Relaxed structures: WMo

Biaxial strain was applied to WMo in the (001) plane. Positive strain is tensile. The atoms and the rest of the lattice relaxed, so that the only stress is the imposed one.

WMo (Pm-3m), relaxed in TPSS (VASP):
{"group": "Pm-3m", "cell": {"a": 3.153}, "sites": [["Mo", "1b", 0.5, 0.5, 0.5], ["W", "1a", 0, 0, 0]]}

WMo (Pm-3m), -1% biaxial strain in the (001) plane, relaxed in r2SCAN (VASP):
{"group": "P4/mmm", "cell": {"a": 3.131, "c": 3.186}, "sites": [["Mo", "1d", 0.5, 0.5, 0.5], ["W", "1a", 0, 0, 0]]}

WMo (Pm-3m), -1% biaxial strain in the (001) plane, relaxed in PBEsol (VASP):
{"group": "P4/mmm", "cell": {"a": 3.111, "c": 3.167}, "sites": [["Mo", "1d", 0.5, 0.5, 0.5], ["W", "1a", 0, 0, 0]]}

WMo (Pm-3m), -1% biaxial strain in the (001) plane, relaxed in LDA (Quantum ESPRESSO):
{"group": "P4/mmm", "cell": {"a": 3.09, "c": 3.146}, "sites": [["Mo", "1d", 0.5, 0.5, 0.5], ["W", "1a", 0, 0, 0]]}

WMo (Pm-3m), -1% biaxial strain in the (001) plane, relaxed in TPSS (VASP):
{"group": "P4/mmm", "cell": {"a": 3.122, "c": 3.177}, "sites": [["Mo", "1d", 0.5, 0.5, 0.5], ["W", "1a", 0, 0, 0]]}

WMo (Pm-3m), -1% biaxial strain in the (001) plane, relaxed in optB88-vdW (CP2K):
{"group": "P4/mmm", "cell": {"a": 3.138, "c": 3.193}, "sites": [["Mo", "1d", 0.5, 0.5, 0.5], ["W", "1a", 0, 0, 0]]}

WMo (Pm-3m), +1% biaxial strain in the (001) plane, relaxed in r2SCAN (VASP):
{"group": "P4/mmm", "cell": {"a": 3.195, "c": 3.141}, "sites": [["Mo", "1d", 0.5, 0.5, 0.5], ["W", "1a", 0, 0, 0]]}

WMo (Pm-3m), +1% biaxial strain in the (001) plane, relaxed in PBEsol (VASP):
{"group": "P4/mmm", "cell": {"a": 3.174, "c": 3.121}, "sites": [["Mo", "1d", 0.5, 0.5, 0.5], ["W", "1a", 0, 0, 0]]}

WMo (Pm-3m), +1% biaxial strain in the (001) plane, relaxed in LDA (Quantum ESPRESSO):
{"group": "P4/mmm", "cell": {"a": 3.153, "c": 3.099}, "sites": [["Mo", "1d", 0.5, 0.5, 0.5], ["W", "1a", 0, 0, 0]]}

WMo (Pm-3m), +1% biaxial strain in the (001) plane, relaxed in TPSS (VASP):
{"group": "P4/mmm", "cell": {"a": 3.185, "c": 3.131}, "sites": [["Mo", "1d", 0.5, 0.5, 0.5], ["W", "1a", 0, 0, 0]]}

WMo (Pm-3m), +1% biaxial strain in the (001) plane, relaxed in optB88-vdW (CP2K):
{"group": "P4/mmm", "cell": {"a": 3.201, "c": 3.147}, "sites": [["Mo", "1d", 0.5, 0.5, 0.5], ["W", "1a", 0, 0, 0]]}

WMo (Pm-3m), +2% biaxial strain in the (001) plane, relaxed in r2SCAN (VASP):
{"group": "P4/mmm", "cell": {"a": 3.226, "c": 3.122}, "sites": [["Mo", "1d", 0.5, 0.5, 0.5], ["W", "1a", 0, 0, 0]]}

WMo (Pm-3m), +2% biaxial strain in the (001) plane, relaxed in PBEsol (VASP):
{"group": "P4/mmm", "cell": {"a": 3.206, "c": 3.101}, "sites": [["Mo", "1d", 0.5, 0.5, 0.5], ["W", "1a", 0, 0, 0]]}

WMo (Pm-3m), +2% biaxial strain in the (001) plane, relaxed in LDA (Quantum ESPRESSO):
{"group": "P4/mmm", "cell": {"a": 3.184, "c": 3.079}, "sites": [["Mo", "1d", 0.5, 0.5, 0.5], ["W", "1a", 0, 0, 0]]}

WMo (Pm-3m), +2% biaxial strain in the (001) plane, relaxed in TPSS (VASP):
{"group": "P4/mmm", "cell": {"a": 3.216, "c": 3.111}, "sites": [["Mo", "1d", 0.5, 0.5, 0.5], ["W", "1a", 0, 0, 0]]}

WMo (Pm-3m), +2% biaxial strain in the (001) plane, relaxed in optB88-vdW (CP2K):
{"group": "P4/mmm", "cell": {"a": 3.233, "c": 3.127}, "sites": [["Mo", "1d", 0.5, 0.5, 0.5], ["W", "1a", 0, 0, 0]]}

WMo (Pm-3m), +2% biaxial strain in the (001) plane, other dimensions held, relaxed in r2SCAN (VASP):
{"group": "P4/mmm", "cell": {"a": 3.226, "c": 3.163}, "sites": [["Mo", "1d", 0.5, 0.5, 0.5], ["W", "1a", 0, 0, 0]]}

WMo (Pm-3m), +2% biaxial strain in the (001) plane, other dimensions held, relaxed in PBEsol (VASP):
{"group": "P4/mmm", "cell": {"a": 3.206, "c": 3.143}, "sites": [["Mo", "1d", 0.5, 0.5, 0.5], ["W", "1a", 0, 0, 0]]}

WMo (Pm-3m), +2% biaxial strain in the (001) plane, other dimensions held, relaxed in LDA (Quantum ESPRESSO):
{"group": "P4/mmm", "cell": {"a": 3.184, "c": 3.122}, "sites": [["Mo", "1d", 0.5, 0.5, 0.5], ["W", "1a", 0, 0, 0]]}

WMo (Pm-3m), +2% biaxial strain in the (001) plane, other dimensions held, relaxed in TPSS (VASP):
{"group": "P4/mmm", "cell": {"a": 3.216, "c": 3.153}, "sites": [["Mo", "1d", 0.5, 0.5, 0.5], ["W", "1a", 0, 0, 0]]}

WMo (Pm-3m), +2% biaxial strain in the (001) plane, other dimensions held, relaxed in optB88-vdW (CP2K):
{"group": "P4/mmm", "cell": {"a": 3.233, "c": 3.17}, "sites": [["Mo", "1d", 0.5, 0.5, 0.5], ["W", "1a", 0, 0, 0]]}
